Crystal record: Y8C4Bi (C2/m)

The starting structure is a calculated one from the Alexandria database (agm006045041).

The geometry is from r2SCAN (our DFT code, 500 eV cutoff) under symmetry constraints. Single-point runs followed with the hybrid HSE06 (our DFT code). Values from PBEsol (our DFT code) and the machine-learned potential PET-OMat-S follow a separate relaxation.

Computing times, on virtual CPUs of a shared AMD EPYC server
Method | k-points | One run
r2SCAN (our DFT code) | 9×9×9 | 1.8 min on 8 CPUs
r2SCAN (VASP) | 9×9×9 | not given
PBEsol (our DFT code) | 9×9×9 | 1.8 min on 2 CPUs
MVS (VASP) | 9×9×9 | not given
r2SCAN+D3(BJ)-ATM+SOC (our DFT code) | 9×9×9 | 2 min on 12 CPUs
HSE06 (our DFT code) | 9×9×9 | 2.1 min on 16 CPUs
PET-OMat-S | n/a | under 1 s on 1 CPU
One run is the wall time to compute the 13-atom cell from scratch, at fixed geometry with those k-points, plus any analysis of its bands, orbitals and charges, which differs between methods.

The formation energy's elemental references include diamond-cubic C. HSE06 tends to make a metal's bands too wide and its moments too large, so a GGA is often nearer to measurement. The density of states is a broadened average over interpolated bands, and can be 20% or more from the value at the Fermi level itself.

Monoclinic, C2/m (No. 12), with a = 17.546 Å, b = 3.647 Å, c = 11.974 Å, β = 131.0°
C 4i (0.1478, 0, 0.4593), 4i (0.3354, 0, 0.1716)
Y 4i (0.0409, 0, 0.7326), 4i (0.7059, 0, 0.0684), 4i (0.3350, 0, 0.6593), 4i (0.3669, 0, 0.4104)
Bi 2a (0, 0, 0)

At 0 K, PBEsol finds no imaginary vibration at the zone centre.

Property | Method and value
Formation energy (eV/atom) | r2SCAN gives −0.511, PBEsol gives −0.405, PET-OMat-S gives −0.403
Volume per atom (Å³) | r2SCAN gives 22.23, PBEsol gives 21.36, PET-OMat-S gives 22.18
Bulk modulus (GPa) | PBEsol gives 72, PET-OMat-S gives 73
Density of states within 0.4 eV of E_F (states/eV per atom) | r2SCAN gives 0.68, HSE06 gives 0.57, PBEsol gives 0.73
Shear modulus (GPa) | PBEsol gives 31, PET-OMat-S gives 32
Debye temperature from elasticity (K) | PBEsol gives 279, PET-OMat-S gives 285
Highest phonon at Γ (cm⁻¹) | PBEsol gives 464, PET-OMat-S gives 453

It has no band gap in r2SCAN, and the states at the Fermi level are mainly Y d. It has none in HSE06 either.